Relaxed structures: SrBiO3

In SrBiO3, every Bi atom was replaced by P or Sb. Each began in the structure of SrBiO3, and the atoms and the lattice relaxed within its symmetry.

SrBiO3 (C2/m), unstable to distortion according to a learned potential, relaxed in r2SCAN (VASP):
{"group": "C2/m", "cell": {"a": 10.385, "b": 6.053, "c": 6.073, "beta": 124.73}, "sites": [["Bi", "2a", 0, 0, 0], ["Bi", "2d", 0, 0.5, 0.5], ["O", "4i", 0.2364, 0.5, 0.8462], ["O", "8j", 0.0637, 0.2567, 0.3268], ["Sr", "4i", 0.2475, 0, 0.7266]]}

SrBiO3 (C2/m), unstable to distortion according to a learned potential, relaxed in WC (GPAW):
{"group": "C2/m", "cell": {"a": 10.345, "b": 6.036, "c": 6.045, "beta": 124.71}, "sites": [["Bi", "2a", 0, 0, 0], ["Bi", "2d", 0, 0.5, 0.5], ["O", "4i", 0.237, 0.5, 0.8496], ["O", "8j", 0.0657, 0.2562, 0.3281], ["Sr", "4i", 0.2477, 0, 0.7251]]}

SrBiO3 (C2/m), unstable to distortion according to a learned potential, relaxed in LDA (SIESTA):
{"group": "C2/m", "cell": {"a": 10.322, "b": 6.003, "c": 6.045, "beta": 124.55}, "sites": [["Bi", "2a", 0, 0, 0], ["Bi", "2d", 0, 0.5, 0.5], ["O", "4i", 0.2381, 0.5, 0.8572], ["O", "8j", 0.0714, 0.2544, 0.3323], ["Sr", "4i", 0.2475, 0, 0.723]]}

SrPO3 (started in I4/mmm), unstable to distortion according to a learned potential, relaxed in PBEsol (VASP):
{"group": "Fm-3m", "cell": {"a": 7.559}, "sites": [["O", "24e", 0, 0, 0.2685], ["P", "4a", 0, 0, 0], ["P", "4b", 0, 0, 0.5], ["Sr", "8c", 0.25, 0.25, 0.25]]}

SrPO3 (I4/mmm), unstable to distortion according to a learned potential, relaxed in LDA (SIESTA):
{"group": "I4/mmm", "cell": {"a": 5.314, "c": 7.514}, "sites": [["O", "4e", 0, 0, 0.2676], ["O", "8h", 0.2323, 0.2323, 0.5], ["P", "2a", 0, 0, 0], ["P", "2b", 0, 0, 0.5], ["Sr", "4d", 0, 0.5, 0.25]]}

SrSbO3 (C2/m), relaxed in r2SCAN (VASP):
{"group": "C2/m", "cell": {"a": 10.096, "b": 5.848, "c": 5.923, "beta": 124.96}, "sites": [["O", "4i", 0.2335, 0.5, 0.8225], ["O", "8j", 0.0503, 0.2602, 0.3177], ["Sb", "2a", 0, 0, 0], ["Sb", "2d", 0, 0.5, 0.5], ["Sr", "4i", 0.2475, 0, 0.7353]]}

SrSbO3 (C2/m), relaxed in WC (GPAW):
{"group": "C2/m", "cell": {"a": 10.061, "b": 5.835, "c": 5.905, "beta": 124.87}, "sites": [["O", "4i", 0.2336, 0.5, 0.8268], ["O", "8j", 0.0532, 0.2596, 0.3203], ["Sb", "2a", 0, 0, 0], ["Sb", "2d", 0, 0.5, 0.5], ["Sr", "4i", 0.2473, 0, 0.7334]]}

SrSbO3 (C2/m), held on the lattice of SrBiO3, relaxed in r2SCAN (VASP):
{"group": "C2/m", "cell": {"a": 10.385, "b": 6.053, "c": 6.073, "beta": 124.73}, "sites": [["O", "4i", 0.2314, 0.5, 0.8163], ["O", "8j", 0.0489, 0.2625, 0.3176], ["Sb", "2a", 0, 0, 0], ["Sb", "2d", 0, 0.5, 0.5], ["Sr", "4i", 0.2467, 0, 0.7311]]}

SrSbO3 (C2/m), held on the lattice of SrBiO3, relaxed in PBEsol (VASP):
{"group": "C2/m", "cell": {"a": 10.353, "b": 6.04, "c": 6.048, "beta": 124.71}, "sites": [["O", "4i", 0.2326, 0.5, 0.8224], ["O", "8j", 0.0521, 0.2612, 0.3195], ["Sb", "2a", 0, 0, 0], ["Sb", "2d", 0, 0.5, 0.5], ["Sr", "4i", 0.247, 0, 0.729]]}

SrSbO3 (C2/m), held on the lattice of SrBiO3, relaxed in LDA (SIESTA):
{"group": "C2/m", "cell": {"a": 10.322, "b": 6.003, "c": 6.045, "beta": 124.55}, "sites": [["O", "4i", 0.2328, 0.5, 0.8317], ["O", "8j", 0.0587, 0.2594, 0.3257], ["Sb", "2a", 0, 0, 0], ["Sb", "2d", 0, 0.5, 0.5], ["Sr", "4i", 0.2467, 0, 0.7264]]}
